Relaxed structures: NiAu3

In NiAu3, every Au atom was replaced by Zn or Ag. Each began in the structure of NiAu3, and the atoms and the lattice relaxed within its symmetry.

NiAu3 (I4/mmm), relaxed in r2SCAN (VASP):
{"group": "I4/mmm", "cell": {"a": 4.009, "c": 7.878}, "sites": [["Au", "2b", 0, 0, 0.5], ["Au", "4d", 0, 0.5, 0.25], ["Ni", "2a", 0, 0, 0]]}

NiAu3 (I4/mmm), relaxed in PBEsol (VASP):
{"group": "I4/mmm", "cell": {"a": 3.957, "c": 7.861}, "sites": [["Au", "2b", 0, 0, 0.5], ["Au", "4d", 0, 0.5, 0.25], ["Ni", "2a", 0, 0, 0]]}

NiAu3 (I4/mmm), relaxed in rMS-RPBEl (VASP):
{"group": "I4/mmm", "cell": {"a": 3.965, "c": 7.889}, "sites": [["Au", "2b", 0, 0, 0.5], ["Au", "4d", 0, 0.5, 0.25], ["Ni", "2a", 0, 0, 0]]}

NiZn3 (I4/mmm), relaxed in r2SCAN (VASP):
{"group": "I4/mmm", "cell": {"a": 3.611, "c": 7.738}, "sites": [["Ni", "2a", 0, 0, 0], ["Zn", "2b", 0, 0, 0.5], ["Zn", "4d", 0, 0.5, 0.25]]}

NiZn3 (I4/mmm), relaxed in PBEsol (VASP):
{"group": "I4/mmm", "cell": {"a": 3.601, "c": 7.695}, "sites": [["Ni", "2a", 0, 0, 0], ["Zn", "2b", 0, 0, 0.5], ["Zn", "4d", 0, 0.5, 0.25]]}

NiZn3 (I4/mmm), relaxed in rMS-RPBEl (VASP):
{"group": "I4/mmm", "cell": {"a": 3.634, "c": 7.704}, "sites": [["Ni", "2a", 0, 0, 0], ["Zn", "2b", 0, 0, 0.5], ["Zn", "4d", 0, 0.5, 0.25]]}

NiAg3 (I4/mmm), relaxed in PBEsol (VASP):
{"group": "I4/mmm", "cell": {"a": 3.937, "c": 7.756}, "sites": [["Ag", "2b", 0, 0, 0.5], ["Ag", "4d", 0, 0.5, 0.25], ["Ni", "2a", 0, 0, 0]]}

NiAg3 (I4/mmm), relaxed in rMS-RPBEl (VASP):
{"group": "I4/mmm", "cell": {"a": 3.974, "c": 7.838}, "sites": [["Ag", "2b", 0, 0, 0.5], ["Ag", "4d", 0, 0.5, 0.25], ["Ni", "2a", 0, 0, 0]]}

NiZn3 (I4/mmm), held on the lattice of NiAu3, spin-polarized, relaxed in r2SCAN (VASP):
{"group": "I4/mmm", "cell": {"a": 4.009, "c": 7.879}, "sites": [["Ni", "2a", 0, 0, 0], ["Zn", "2b", 0, 0, 0.5], ["Zn", "4d", 0, 0.5, 0.25]]}

NiZn3 (I4/mmm), held on the lattice of NiAu3, spin-polarized, relaxed in PBEsol (VASP):
{"group": "I4/mmm", "cell": {"a": 3.957, "c": 7.861}, "sites": [["Ni", "2a", 0, 0, 0], ["Zn", "2b", 0, 0, 0.5], ["Zn", "4d", 0, 0.5, 0.25]]}

NiZn3 (I4/mmm), held on the lattice of NiAu3, spin-polarized, relaxed in rMS-RPBEl (VASP):
{"group": "I4/mmm", "cell": {"a": 3.965, "c": 7.89}, "sites": [["Ni", "2a", 0, 0, 0], ["Zn", "2b", 0, 0, 0.5], ["Zn", "4d", 0, 0.5, 0.25]]}
